Relaxed structures: LiBiTe2

In LiBiTe2, every Li atom was replaced by K or Cs. Each began in the structure of LiBiTe2, and the atoms and the lattice relaxed within its symmetry.

LiBiTe2 (R-3m), relaxed in r2SCAN (VASP):
{"group": "R-3m", "cell": {"a": 4.395, "c": 21.369}, "sites": [["Bi", "3b", 0, 0, 0.5], ["Li", "3a", 0, 0, 0], ["Te", "6c", 0, 0, 0.2538]]}

LiBiTe2 (R-3m), relaxed in PBEsol (VASP):
{"group": "R-3m", "cell": {"a": 4.344, "c": 20.917}, "sites": [["Bi", "3b", 0, 0, 0.5], ["Li", "3a", 0, 0, 0], ["Te", "6c", 0, 0, 0.2555]]}

LiBiTe2 (R-3m), relaxed in LDA (SIESTA):
{"group": "R-3m", "cell": {"a": 4.332, "c": 20.644}, "sites": [["Bi", "3b", 0, 0, 0.5], ["Li", "3a", 0, 0, 0], ["Te", "6c", 0, 0, 0.2569]]}

KBiTe2 (R-3m), relaxed in r2SCAN (VASP):
{"group": "R-3m", "cell": {"a": 4.564, "c": 24.771}, "sites": [["Bi", "3b", 0, 0, 0.5], ["K", "3a", 0, 0, 0], ["Te", "6c", 0, 0, 0.2377]]}

KBiTe2 (R-3m), relaxed in PBEsol (VASP):
{"group": "R-3m", "cell": {"a": 4.508, "c": 24.59}, "sites": [["Bi", "3b", 0, 0, 0.5], ["K", "3a", 0, 0, 0], ["Te", "6c", 0, 0, 0.2378]]}

KBiTe2 (R-3m), relaxed in LDA (SIESTA):
{"group": "R-3m", "cell": {"a": 4.474, "c": 24.092}, "sites": [["Bi", "3b", 0, 0, 0.5], ["K", "3a", 0, 0, 0], ["Te", "6c", 0, 0, 0.2399]]}

CsBiTe2 (R-3m), relaxed in PBEsol (VASP):
{"group": "R-3m", "cell": {"a": 4.563, "c": 26.438}, "sites": [["Bi", "3b", 0, 0, 0.5], ["Cs", "3a", 0, 0, 0], ["Te", "6c", 0, 0, 0.2318]]}

CsBiTe2 (R-3m), relaxed in LDA (SIESTA):
{"group": "R-3m", "cell": {"a": 4.533, "c": 26.003}, "sites": [["Bi", "3b", 0, 0, 0.5], ["Cs", "3a", 0, 0, 0], ["Te", "6c", 0, 0, 0.2333]]}
